Relaxed structures: CsRbPt3S4

Films of CsRbPt3S4 with (110) faces were cut to different thicknesses. Each has the bulk's composition, and bare surfaces. Indices refer to the conventional cell of the ordered crystal (Fmm2). The in-plane lattice was held at the bulk's, and all atoms relaxed.

The (110) surface of CsRbPt3S4 (Fmm2), 5.5 Å film, relaxed in PBEsol (VASP):
18
Lattice="13.2796 0 0 0 6.308 0 0 0 17.6231" pbc="T T F"
Pt 13.252 4.002 5.941
Cs 3.669 0.866 6.879
Rb 9.595 0.842 7.111
S 1.416 4.003 7.619
S 11.858 4.002 7.662
S 5.154 4.022 8.166
S 8.157 4.023 8.189
Pt 0.01 2.434 8.677
Pt 0.008 5.573 8.676
Pt 6.649 2.438 8.946
Pt 6.648 5.607 8.947
S 1.517 0.848 9.434
S 11.794 0.85 9.457
S 5.219 0.87 9.961
S 8.055 0.869 10.004
Rb 2.955 4.029 10.512
Cs 10.308 4.006 10.744
Pt 6.612 0.87 11.682

The (110) surface of CsRbPt3S4 (Fmm2), 8.3 Å film, relaxed in PBEsol (VASP):
27
Lattice="13.2796 0 0 0 6.308 0 0 0 20.3811" pbc="T T F"
S 8.132 3.192 6.763
S 5.152 3.205 6.857
Cs 2.211 1.547 7.287
Pt 6.65 1.545 7.374
Pt 6.661 4.844 7.395
Rb 11.006 1.557 7.492
Pt 13.263 4.766 7.642
S 5.169 0.038 8.385
S 8.148 0.051 8.371
S 1.514 4.817 9.299
S 11.732 4.838 9.296
Pt 6.664 0.094 10.191
Pt 13.274 0.094 10.191
Rb 4.716 3.248 10.191
Cs 8.644 3.248 10.191
Pt 13.259 3.248 10.191
S 1.514 1.679 11.082
S 11.732 1.658 11.085
S 5.169 0.15 11.996
S 8.148 0.137 12.011
Pt 13.263 1.73 12.739
Rb 11.006 4.939 12.889
Pt 6.661 1.651 12.986
Pt 6.65 4.951 13.007
Cs 2.211 4.949 13.094
S 5.152 3.29 13.524
S 8.132 3.304 13.618

The (110) surface of CsRbPt3S4 (Fmm2), 11.0 Å film, relaxed in PBEsol (VASP):
36
Lattice="13.2796 0 0 0 6.308 0 0 0 23.1392" pbc="T T F"
Cs 2.34 1.459 7.147
S 8.134 3.242 7.084
S 5.165 3.255 7.117
Pt 13.215 4.695 7.229
Rb 10.896 1.489 7.379
Pt 6.649 1.59 7.68
Pt 6.66 4.892 7.717
S 5.177 0.084 8.74
S 8.13 0.1 8.737
S 1.463 4.737 8.889
S 11.746 4.757 8.939
Pt 13.268 0.01 9.836
Pt 13.253 3.19 9.854
Rb 4.713 3.194 10.352
Cs 8.703 3.273 10.459
Pt 6.652 0.146 10.552
S 1.465 1.609 10.73
S 11.806 1.587 10.768
S 5.166 0.225 12.371
S 8.105 0.203 12.409
Pt 0.012 1.666 12.587
Cs 2.063 4.847 12.68
Rb 11.353 4.925 12.787
Pt 6.628 1.802 13.303
Pt 6.613 4.93 13.285
S 5.106 3.363 14.2
S 8.102 3.383 14.25
S 1.49 1.712 14.403
S 11.817 1.727 14.4
Pt 0.02 3.228 15.422
Pt 0.009 0.222 15.459
Rb 4.257 0.323 15.76
Pt 6.575 3.425 15.91
Cs 8.98 0.353 15.992
S 11.805 4.864 16.023
S 1.494 4.878 16.055
